Computed properties of CdZr2Au3 (P4/mmm)

This crystal was built from MgZr2Au3 (P4/mmm) by replacing Mg by Cd.

The geometry is from PBEsol (our DFT code, 420 eV cutoff) under symmetry constraints. Values from the hybrid HSE06 (our DFT code) follow a separate relaxation.

Computing times, on virtual CPUs of a shared AMD EPYC server
Method | k-points | One run
PBEsol (our DFT code) | 11×11×3 | 20 s on 1 CPU
r2SCAN (our DFT code) | 11×11×3 | 34 s on 1 CPU
r2SCAN-L (VASP) | 11×11×3 | not given
HSE06 (our DFT code) | 9×9×3 | 33 s on 4 CPUs
One run is the wall time to compute the 6-atom cell from scratch, at fixed geometry with those k-points, plus any analysis of its bands, orbitals and charges, which differs between methods.

PBEsol: This metal's shear constants change too much with the k-mesh or smearing to give. The plasma energy is the unscreened one, from the bands' slopes on the Fermi surface, which was sampled on a fine grid of its own, and not on the k-mesh. It is not the plasmon's energy, which is shifted by transitions between bands. Among metals that have been measured, Drude fits to optical data mostly come within 10% of such values for simple and noble metals. They are up to about 40% lower for transition metals and their compounds, and lower still for strongly correlated ones. The mean over directions is a root mean square. Spin-orbit coupling can matter with Au: in tests on metals with 5d elements, it lowered the plasma energy by 5% typically and 17% at most. The product ρλ of resistivity and mean free path follows from the Fermi surface alone, which was sampled on a fine grid of its own, and not on the k-mesh. It assumes one mean free path λ for all electrons, and gives neither ρ nor λ by itself. The smaller it is, the less resistivity a thin film's or wire's surfaces add. As a guide to real films it is rough: among metals that have been measured, fits to resistivity against thickness match it for some, and are larger for most, at times tenfold. The mean over directions is a harmonic one, and can be far from the value in any one direction: here the values in the basal plane and along c differ by a factor of up to 2.4. Spin-orbit coupling can matter with Au: in tests on W and Pt, it raised ρλ by 10 to 25%. HSE06 tends to make a metal's bands too wide and its moments too large, so a GGA is often nearer to measurement.

Formation energy (eV/atom): PBEsol gives −0.471, HSE06 gives −0.437
Volume per atom (Å³): PBEsol gives 18.74, HSE06 gives 19.40
Drude plasma energy (mean over directions), in eV: PBEsol gives 6.10
Resistivity times mean free path, ρλ (mean over directions), in 10⁻¹⁶ Ω m²: PBEsol gives 8.63

It has no band gap in PBEsol, and the states at the Fermi level are mainly Zr d. It has none in HSE06 either.

At 0 K, the machine-learned potential PET-OMAD-S finds no imaginary vibration in a supercell of 24 atoms.

The crystal is tetragonal (P4/mmm). Its primitive cell in extended XYZ format, in Å:
6
Lattice="3.0923 0 0 0 3.0923 0 0 0 11.7599" pbc="T T T"
Cd 0 0 0
Zr 0 0 3.88
Zr 0 0 7.88
Au 1.546 1.546 5.88
Au 1.546 1.546 1.947
Au 1.546 1.546 9.812